Relaxed structures: SrRuO3

In SrRuO3, one Ru atom in 8 was replaced by Si, Zr or Ir. All runs used one cell of 40 atoms, in which the atoms and the lattice relaxed.

Si substituting for Ru in SrRuO3 (I4/mcm), 1 in 8, spin-polarized, relaxed in r2SCAN:
{"group": "I4/m", "cell": {"a": 7.757, "c": 15.75}, "sites": [["O", "4e", 0, 0, 0.1171], ["O", "4e", 0, 0, 0.3739], ["O", "8g", 0, 0.5, 0.1248], ["O", "8h", 0.0247, 0.7663, 0], ["O", "8h", 0.0319, 0.7484, 0.5], ["O", "16i", 0.0471, 0.2494, 0.2488], ["Ru", "2b", 0, 0, 0.5], ["Ru", "4c", 0, 0.5, 0], ["Ru", "4d", 0, 0.5, 0.25], ["Ru", "4e", 0, 0, 0.2484], ["Si", "2a", 0, 0, 0], ["Sr", "16i", 0.2456, 0.752, 0.1221]]}

Si substituting for Ru in SrRuO3 (I4/mcm), 1 in 8, spin-polarized, relaxed in PBEsol (doubtful):
{"group": "I4/m", "cell": {"a": 7.711, "c": 15.631}, "sites": [["O", "4e", 0, 0, 0.1175], ["O", "4e", 0, 0, 0.3739], ["O", "8g", 0, 0.5, 0.1248], ["O", "8h", 0.0289, 0.7659, 0], ["O", "8h", 0.0367, 0.7494, 0.5], ["O", "16i", 0.0494, 0.2492, 0.2486], ["Ru", "2b", 0, 0, 0.5], ["Ru", "4c", 0, 0.5, 0], ["Ru", "4d", 0, 0.5, 0.25], ["Ru", "4e", 0, 0, 0.2485], ["Si", "2a", 0, 0, 0], ["Sr", "16i", 0.2454, 0.7518, 0.122]]}

Zr substituting for Ru in SrRuO3 (I4/mcm), 1 in 8, spin-polarized, relaxed in r2SCAN:
{"group": "I4/m", "cell": {"a": 7.862, "c": 15.983}, "sites": [["O", "4e", 0, 0, 0.129], ["O", "4e", 0, 0, 0.3766], ["O", "8g", 0, 0.5, 0.1243], ["O", "8h", 0.0459, 0.7445, 0], ["O", "8h", 0.047, 0.7476, 0.5], ["O", "16i", 0.0401, 0.2496, 0.2506], ["Ru", "2b", 0, 0, 0.5], ["Ru", "4c", 0, 0.5, 0], ["Ru", "4d", 0, 0.5, 0.25], ["Ru", "4e", 0, 0, 0.2512], ["Sr", "16i", 0.2468, 0.7527, 0.3733], ["Zr", "2a", 0, 0, 0]]}

Zr substituting for Ru in SrRuO3 (I4/mcm), 1 in 8, spin-polarized, relaxed in PBEsol:
{"group": "I4/m", "cell": {"a": 7.805, "c": 15.904}, "sites": [["O", "4e", 0, 0, 0.1292], ["O", "4e", 0, 0, 0.3768], ["O", "8g", 0, 0.5, 0.1247], ["O", "8h", 0.0484, 0.7446, 0], ["O", "8h", 0.049, 0.7483, 0.5], ["O", "16i", 0.0431, 0.2497, 0.2505], ["Ru", "2b", 0, 0, 0.5], ["Ru", "4c", 0, 0.5, 0], ["Ru", "4d", 0, 0.5, 0.25], ["Ru", "4e", 0, 0, 0.2518], ["Sr", "16i", 0.2474, 0.7523, 0.3734], ["Zr", "2a", 0, 0, 0]]}

Ir substituting for Ru in SrRuO3 (I4/mcm), 1 in 8, spin-polarized, relaxed in r2SCAN:
{"group": "I4/m", "cell": {"a": 7.807, "c": 15.948}, "sites": [["Ir", "2a", 0, 0, 0], ["O", "4e", 0, 0, 0.1253], ["O", "4e", 0, 0, 0.3749], ["O", "8g", 0, 0.5, 0.1249], ["O", "8h", 0.0452, 0.7485, 0.5], ["O", "8h", 0.0542, 0.7481, 0], ["O", "16i", 0.0433, 0.2501, 0.2502], ["Ru", "2b", 0, 0, 0.5], ["Ru", "4c", 0, 0.5, 0], ["Ru", "4d", 0, 0.5, 0.25], ["Ru", "4e", 0, 0, 0.2503], ["Sr", "16i", 0.249, 0.7498, 0.3747]]}

Ir substituting for Ru in SrRuO3 (I4/mcm), 1 in 8, spin-polarized, relaxed in PBEsol:
{"group": "I4/m", "cell": {"a": 7.759, "c": 15.813}, "sites": [["Ir", "2a", 0, 0, 0], ["O", "4e", 0, 0, 0.1249], ["O", "4e", 0, 0, 0.3749], ["O", "8g", 0, 0.5, 0.1248], ["O", "8h", 0.047, 0.7493, 0.5], ["O", "8h", 0.0597, 0.7492, 0], ["O", "16i", 0.0459, 0.25, 0.2503], ["Ru", "2b", 0, 0, 0.5], ["Ru", "4c", 0, 0.5, 0], ["Ru", "4d", 0, 0.5, 0.25], ["Ru", "4e", 0, 0, 0.25], ["Sr", "16i", 0.2481, 0.75, 0.3745]]}
